Relaxed structures: Y2NiZnO6

Films of Y2NiZnO6 with (11-20) faces were cut to different thicknesses. Each has the bulk's composition, and bare surfaces. The in-plane lattice was held at the bulk's, and all atoms relaxed.

The (11-20) surface of Y2NiZnO6 (R-3), 5.4 Å film, relaxed in HSE06:
20
Lattice="5.2346 0.0287 0 -0.4329 7.5277 0 0 0 18.1254" pbc="T T F"
O 3.814 7.455 6.652
O 0.328 3.896 6.896
O 2.642 1.867 7.196
Y 4.946 1.88 7.529
Ni 2.777 0.095 7.681
Zn 2.035 3.718 7.785
Y 4.773 5.763 7.761
O 2.468 5.74 8.078
O 1.094 0.173 8.394
O 3.875 3.312 9.02
O 3.761 0.495 9.105
O 1.307 3.606 9.732
O 4.735 5.595 10.047
Zn 0.366 0.06 10.34
Ni 4.858 3.712 10.444
Y 2.43 5.572 10.364
Y 2.689 1.927 10.597
O 4.994 1.94 10.93
O 1.64 7.41 11.229
O 3.389 3.88 11.473

The (11-20) surface of Y2NiZnO6 (R-3), 5.4 Å film, relaxed in PBEsol:
20
Lattice="5.1996 0 0 -0.4711 7.5032 0 0 0 18.1254" pbc="T T F"
O 3.832 7.399 6.677
O 0.39 3.874 6.888
O 2.653 1.845 7.173
Y 4.968 1.846 7.553
Ni 2.811 0.073 7.712
Zn 2.081 3.687 7.778
Y 4.768 5.702 7.771
O 2.434 5.704 8.088
O 1.13 0.172 8.434
O 3.759 3.259 8.927
O 3.805 0.493 9.198
O 1.234 3.579 9.691
O 4.658 5.551 10.037
Zn 0.283 0.065 10.348
Ni 4.752 3.678 10.413
Y 2.325 5.553 10.354
Y 2.595 1.905 10.572
O 4.911 1.907 10.952
O 1.503 7.38 11.237
O 3.261 3.856 11.448

The (11-20) surface of Y2NiZnO6 (R-3), 5.4 Å film, relaxed in r2SCAN:
20
Lattice="5.2302 0.0205 0 -0.4443 7.5288 0 0 0 18.1254" pbc="T T F"
O 3.859 7.441 6.669
O 0.4 3.886 6.882
O 2.657 1.864 7.187
Y 4.998 1.874 7.543
Ni 2.815 0.083 7.702
Zn 2.102 3.708 7.779
Y 4.812 5.736 7.764
O 2.458 5.729 8.075
O 1.132 0.175 8.437
O 3.825 3.312 8.953
O 3.799 0.483 9.172
O 1.261 3.6 9.689
O 4.721 5.595 10.051
Zn 0.291 0.067 10.346
Ni 4.808 3.712 10.423
Y 2.367 5.588 10.361
Y 2.625 1.922 10.583
O 4.966 1.931 10.938
O 1.549 7.418 11.244
O 3.32 3.883 11.456

The (11-20) surface of Y2NiZnO6 (R-3), 5.4 Å film, relaxed in r2SCAN+rVV10:
20
Lattice="5.2074 0.0158 0 -0.449 7.5001 0 0 0 18.1254" pbc="T T F"
O 3.849 7.41 6.676
O 0.398 3.872 6.868
O 2.639 1.854 7.187
Y 4.993 1.864 7.556
Ni 2.806 0.08 7.703
Zn 2.101 3.698 7.76
Y 4.798 5.706 7.771
O 2.436 5.703 8.069
O 1.137 0.178 8.464
O 3.807 3.304 8.946
O 3.779 0.47 9.179
O 1.243 3.58 9.662
O 4.701 5.571 10.057
Zn 0.278 0.06 10.366
Ni 4.78 3.694 10.422
Y 2.339 5.568 10.354
Y 2.593 1.91 10.569
O 4.948 1.92 10.938
O 1.533 7.386 11.258
O 3.289 3.864 11.449

The (11-20) surface of Y2NiZnO6 (R-3), 8.1 Å film, relaxed in HSE06:
30
Lattice="5.2346 0.0287 0 -0.4329 7.5277 0 0 0 20.8404" pbc="T T F"
O 0.33 3.855 6.763
O 3.809 7.466 6.774
O 2.613 1.805 7.231
Y 4.973 1.925 7.602
Zn 2.085 3.71 7.607
Y 4.773 5.687 7.717
Ni 2.743 0.074 7.763
O 2.41 5.709 8.031
O 1.05 0.182 8.538
O 3.917 3.345 8.982
O 3.532 0.323 9.329
O 1.318 3.485 9.465
O -0.246 5.553 9.912
Y 2.187 5.513 10.319
Zn 0 0 10.42
Ni -0.216 3.764 10.42
Y 2.615 2.043 10.522
O 5.048 2.004 10.928
O 3.484 4.072 11.375
O 1.27 7.233 11.511
O 0.885 4.212 11.858
O 3.752 7.374 12.302
O 2.392 1.847 12.81
Y 0.029 1.87 13.123
Ni 2.059 7.482 13.078
Zn 2.717 3.847 13.233
Y -0.171 5.631 13.239
O 2.189 5.751 13.61
O 0.993 0.09 14.066
O 4.472 3.701 14.078

The (11-20) surface of Y2NiZnO6 (R-3), 8.1 Å film, relaxed in PBEsol:
30
Lattice="5.1996 0 0 -0.4711 7.5032 0 0 0 20.8404" pbc="T T F"
O 0.402 3.853 6.767
O 3.82 7.436 6.77
O 2.63 1.806 7.202
Y 5.006 1.917 7.609
Zn 2.144 3.685 7.644
Y 4.775 5.649 7.711
Ni 2.779 0.066 7.763
O 2.4 5.664 8.024
O 1.078 0.19 8.553
O 3.861 3.31 8.938
O 3.531 0.23 9.406
O 1.303 3.429 9.463
O -0.225 5.543 9.898
Y 2.154 5.527 10.306
Zn 0 0 10.42
Ni -0.236 3.752 10.42
Y 2.574 1.976 10.535
O 4.953 1.96 10.942
O 3.425 4.074 11.377
O 1.198 7.273 11.434
O 0.868 4.193 11.902
O 3.65 7.313 12.287
O 2.328 1.839 12.816
Y -0.047 1.854 13.13
Ni 1.949 7.437 13.077
Zn 2.584 3.818 13.197
Y -0.277 5.586 13.231
O 2.099 5.698 13.639
O 0.909 0.067 14.07
O 4.327 3.65 14.074

The (11-20) surface of Y2NiZnO6 (R-3), 8.1 Å film, relaxed in r2SCAN:
30
Lattice="5.2302 0.0205 0 -0.4443 7.5288 0 0 0 20.8404" pbc="T T F"
O 0.409 3.86 6.758
O 3.852 7.466 6.774
O 2.618 1.817 7.222
Y 5.036 1.93 7.6
Zn 2.158 3.71 7.632
Y 4.821 5.678 7.715
Ni 2.779 0.074 7.766
O 2.401 5.7 8.023
O 1.085 0.2 8.58
O 3.909 3.352 8.941
O 3.563 0.273 9.37
O 1.321 3.48 9.458
O -0.243 5.565 9.92
Y 2.196 5.546 10.322
Zn 0 0 10.42
Ni -0.222 3.764 10.42
Y 2.59 2.004 10.518
O 5.029 1.984 10.92
O 3.465 4.069 11.382
O 1.223 7.276 11.47
O 0.877 4.197 11.9
O 3.701 7.349 12.261
O 2.384 1.85 12.817
Y -0.035 1.871 13.126
Ni 2.007 7.475 13.075
Zn 2.627 3.839 13.208
Y -0.25 5.619 13.241
O 2.168 5.733 13.619
O 0.934 0.083 14.066
O 4.377 3.689 14.083

The (11-20) surface of Y2NiZnO6 (R-3), 8.1 Å film, relaxed in r2SCAN+rVV10:
30
Lattice="5.2074 0.0158 0 -0.449 7.5001 0 0 0 20.8404" pbc="T T F"
O 0.409 3.854 6.758
O 3.839 7.441 6.782
O 2.594 1.813 7.221
Y 5.027 1.925 7.615
Zn 2.16 3.706 7.627
Y 4.811 5.659 7.725
Ni 2.768 0.079 7.767
O 2.376 5.686 8.027
O 1.089 0.212 8.605
O 3.882 3.347 8.941
O 3.554 0.279 9.366
O 1.309 3.475 9.448
O -0.262 5.548 9.931
Y 2.2 5.527 10.328
Zn 0 0 10.42
Ni -0.224 3.75 10.42
Y 2.559 1.989 10.512
O 5.02 1.968 10.909
O 3.449 4.041 11.392
O 1.204 7.237 11.474
O 0.876 4.169 11.899
O 3.669 7.304 12.235
O 2.382 1.83 12.814
Y -0.053 1.857 13.116
Ni 1.99 7.437 13.073
Zn 2.599 3.81 13.213
Y -0.269 5.591 13.226
O 2.164 5.703 13.62
O 0.92 0.075 14.059
O 4.35 3.662 14.082

The (11-20) surface of Y2NiZnO6 (R-3), 10.9 Å film, relaxed in HSE06:
40
Lattice="5.2346 0.0287 0 -0.4329 7.5277 0 0 0 23.5554" pbc="T T F"
O 3.73 7.467 6.74
O 0.231 3.862 6.779
O 2.555 1.843 7.261
Y 4.874 1.919 7.58
Zn 1.98 3.742 7.621
Ni 2.675 0.076 7.736
Y 4.697 5.701 7.739
O 2.35 5.725 8.03
O 0.984 0.18 8.491
O 3.901 3.318 9.044
O 3.498 0.338 9.28
O 1.307 3.634 9.524
O 4.728 5.574 9.944
Zn 0.096 0.007 10.35
Y 2.302 5.558 10.384
Y 2.557 2.048 10.453
Ni 4.98 3.798 10.469
O -0.076 1.973 10.891
O 3.45 3.99 11.489
O 1.204 7.077 11.581
O 0.764 4.229 11.974
O 3.752 7.344 12.066
O 2.477 1.805 12.664
Y 5.079 1.759 13.103
Ni 2.222 7.537 13.086
Zn 2.305 3.771 13.205
Y 4.9 5.777 13.171
O 2.475 5.76 13.611
O 1.094 0.144 14.032
O 4.138 3.469 14.275
O 3.734 0.489 14.511
O 1.416 3.599 15.065
O 4.853 5.61 15.526
Ni 4.96 3.731 15.819
Y 2.506 5.634 15.816
Zn 0.421 0.036 15.934
Y 2.761 1.888 15.975
O 5.08 1.964 16.294
O 3.472 3.868 16.815
O 1.737 7.444 16.776

The (11-20) surface of Y2NiZnO6 (R-3), 10.9 Å film, relaxed in PBEsol:
40
Lattice="5.1996 0 0 -0.4711 7.5032 0 0 0 23.5554" pbc="T T F"
O 0.363 3.835 6.782
O 3.799 7.406 6.755
O 2.621 1.808 7.215
Y 4.964 1.888 7.602
Ni 2.759 0.05 7.746
Zn 2.102 3.686 7.656
Y 4.758 5.638 7.734
O 2.362 5.664 8.037
O 1.072 0.207 8.562
O 3.848 3.302 8.964
O 3.55 0.232 9.353
O 1.294 3.503 9.505
O -0.303 5.53 9.921
Y 2.566 1.955 10.445
Ni 4.931 3.741 10.45
Y 2.187 5.546 10.352
Zn -0.4 7.499 10.38
O 4.996 1.933 10.896
O 3.382 4.029 11.449
O 1.161 7.117 11.563
O 0.732 4.138 11.992
O 3.711 7.226 12.107
O 2.568 1.818 12.659
Ni 2.633 0.011 13.105
Y 4.997 1.796 13.11
Zn 2.293 3.756 13.175
Y -0.294 5.709 13.204
O 2.196 5.725 13.634
O 1.07 0.249 14.051
O 4.014 3.52 14.202
O 3.716 0.45 14.592
O 1.292 3.545 14.994
O 4.731 5.591 15.518
Ni 4.805 3.702 15.809
Y 2.335 5.617 15.822
Zn 0.263 0.066 15.9
Y 2.6 1.863 15.954
O 4.943 1.944 16.34
O 3.294 3.849 16.8
O 1.53 7.42 16.773

The (11-20) surface of Y2NiZnO6 (R-3), 10.9 Å film, relaxed in r2SCAN:
40
Lattice="5.2302 0.0205 0 -0.4443 7.5288 0 0 0 23.5554" pbc="T T F"
O 0.373 3.846 6.777
O 3.835 7.445 6.752
O 2.62 1.826 7.236
Y 4.992 1.911 7.594
Ni 2.763 0.061 7.742
Zn 2.117 3.714 7.65
Y 4.802 5.671 7.734
O 2.375 5.7 8.026
O 1.082 0.209 8.571
O 3.893 3.342 8.974
O 3.586 0.272 9.32
O 1.309 3.549 9.504
O 4.894 5.572 9.938
Y 2.581 1.982 10.439
Y 2.244 5.575 10.357
Zn -0.369 7.528 10.379
Ni 4.974 3.779 10.455
O 5.06 1.967 10.89
O 3.426 4.044 11.464
O 1.201 7.147 11.56
O 0.747 4.156 11.996
O 3.752 7.28 12.091
O 2.563 1.828 12.665
Ni 2.649 0.016 13.101
Y 5.042 1.813 13.116
Zn 2.317 3.775 13.176
Y -0.296 5.728 13.199
O 2.285 5.752 13.618
O 1.084 0.226 14.051
O 4.037 3.523 14.235
O 3.73 0.453 14.581
O 1.311 3.565 14.984
O 4.804 5.624 15.53
Ni 4.861 3.734 15.814
Y 2.377 5.653 15.822
Zn 0.276 0.061 15.905
Y 2.631 1.884 15.961
O 5.003 1.969 16.319
O 3.344 3.879 16.803
O 1.576 7.458 16.778

The (11-20) surface of Y2NiZnO6 (R-3), 10.9 Å film, relaxed in r2SCAN+rVV10:
40
Lattice="5.2074 0.0158 0 -0.449 7.5001 0 0 0 23.5554" pbc="T T F"
O 0.369 3.847 6.782
O 3.826 7.425 6.762
O 2.597 1.829 7.232
Y 4.983 1.911 7.61
Zn 2.12 3.715 7.646
Ni 2.758 0.074 7.747
Y 4.797 5.663 7.747
O 2.35 5.693 8.03
O 1.093 0.227 8.6
O 3.866 3.323 8.984
O 3.583 0.293 9.319
O 1.297 3.571 9.497
O 4.792 5.555 9.952
Zn 0.078 0.004 10.386
Y 2.535 1.973 10.438
Y 2.267 5.558 10.363
Ni 4.947 3.766 10.458
O 5.086 1.962 10.888
O 3.408 3.998 11.474
O 1.19 7.103 11.562
O 0.74 4.155 11.993
O 3.73 7.276 12.081
O 2.501 1.812 12.667
Ni 2.64 0.008 13.098
Y 5.052 1.801 13.117
Zn 2.301 3.754 13.169
Y -0.336 5.7 13.193
O 2.346 5.718 13.603
O 1.082 0.187 14.058
O 4.003 3.481 14.236
O 3.721 0.451 14.572
O 1.286 3.531 14.956
O 4.787 5.581 15.526
Ni 4.829 3.699 15.809
Y 2.341 5.611 15.808
Zn 0.26 0.043 15.91
Y 2.604 1.863 15.946
O 4.99 1.945 16.323
O 3.311 3.849 16.794
O 1.561 7.411 16.773
